Crystal record: RuV2NbO8 (C2/m)

This crystal was derived from TiV2NbO8 (C2/m; itself made from TiO2 by substitution) by replacing Ti by Ru.

PBE: plane-wave DFT (VASP), gave the structure
PET-OMat-S: machine-learned potential, relaxed for itself

Computing times, on virtual CPUs of a shared server
Method | k-points | One run
PBE (VASP) | 6×6×6 | 2.6 min on 8 CPUs
PET-OMat-S | n/a | under 1 s on 1 CPU
One run is the wall time to compute the 12-atom cell from scratch, at fixed geometry with those k-points, plus any analysis of its bands, orbitals and charges, which differs between methods.

A machine-learned potential finds that this structure, once disturbed, distorts and gains at least 18 meV per atom. The density of states is a broadened average over interpolated bands, and can be 20% or more from the value at the Fermi level itself. PBE often misses the gap of magnetic compounds like this one. The spins were started parallel, and another order may lie lower.

Property | PBE | PET-OMat-S
Formation energy (eV/atom) | −2.141 | n/a
Spin moment per atom (μB) | 0.08 | n/a
Volume per atom (Å³) | 10.62 | 10.94
Bulk modulus (GPa) | n/a | 189
Density of states within 0.4 eV of E_F (states/eV per atom) | 0.47 | n/a

It has no band gap in PBE, and the states at the Fermi level are mainly V d and Ru d.

At 0 K, PET-OMat-S finds it unstable, with imaginary vibration at the zone centre (down to 187i cm⁻¹).

Monoclinic, C2/m (No. 12), with a = 9.416 Å, b = 5.714 Å, c = 4.737 Å, β = 90.8°
O 8j (0.108, 0.255, 0.290), 4i (0.348, 0, 0.196), 4i (0.150, 0, 0.807)
Ru 2c (0, 0, 1/2)
V 4e (1/4, 1/4, 0)
Nb 2d (0, 1/2, 1/2)